Computed properties of ScAl3As4S16 (I-4)

ScAl3As4S16 was built from InAsS4 (I-4) by replacing In by Sc, then replacing 75% of the Sc by Al in an ordered pattern.

Method
HSE06: hybrid DFT (our DFT code), gave the structure
G0W0@PBEsol: many-body GW (VASP), at the HSE06 geometry
r2SCAN: meta-GGA DFT (our DFT code), relaxed for itself

Computing times, on virtual CPUs of a shared AMD EPYC server
Method | k-points | One run
HSE06 (our DFT code) | 3×3×3 | 92 s on 4 CPUs
r2SCAN (our DFT code) | 3×3×3 | 49 s on 2 CPUs
r2SCAN+D3(BJ)-ATM (our DFT code) | 3×3×3 | 41 s on 1 CPU
MVS (VASP) | 3×3×3 | not given
M05 (VASP) | 2×2×2 | not given
G0W0@PBEsol (VASP) | 2×2×2 | not given
evGW0@r2SCAN (VASP) | 1×1×1 | not given
One run is the wall time to compute the 24-atom cell from scratch, at fixed geometry with those k-points, plus any analysis of its bands, orbitals and charges, which differs between methods.

The G0W0@PBEsol gap is rough, as its basis and k-mesh aren't fully converged. The formation energy's elemental references include the S8 molecule.

Structure
data_ScAl3As4S16
_symmetry_space_group_name_H-M 'I-4'
_symmetry_Int_Tables_number 82
_cell_length_a 8.257
_cell_length_b 8.257
_cell_length_c 17.911
_cell_angle_alpha 90
_cell_angle_beta 90
_cell_angle_gamma 90
loop_
_atom_site_label
_atom_site_fract_x
_atom_site_fract_y
_atom_site_fract_z
S1 0.2631 0.0226 0.1871
S2 0.0313 0.2391 0.0614
S3 0.2617 0.4669 0.1861
S4 0.4807 0.2527 0.0551
As1 0.2611 0.2453 0.1219
Al1 0 0 0
Sc1 0 0.5 0.25
Al2 0 0 0.5
Al3 0.5 0 0.25

Stability
At 0 K, PBEsol in our DFT code finds it unstable against strain, though r2SCAN+D3(BJ)-ATM in our DFT code finds no imaginary vibration at the zone centre.

Properties
Band gap (eV): HSE06 gives 2.65, G0W0@PBEsol gives 3.03, r2SCAN gives 1.78
Formation energy (eV/atom): HSE06 gives −0.559, r2SCAN gives −0.602
Volume per atom (Å³): HSE06 gives 25.44, r2SCAN gives 24.94
Harmonic-mean electron mass (m_e): HSE06 gives 0.773, r2SCAN gives 0.758

In HSE06 the gap is indirect. The self-consistent evGW0@r2SCAN in the program VASP gives a band gap of 3.46 eV. Local-orbital LDA in the program CP2K disagrees on the volume per atom, giving 22.32 Å³.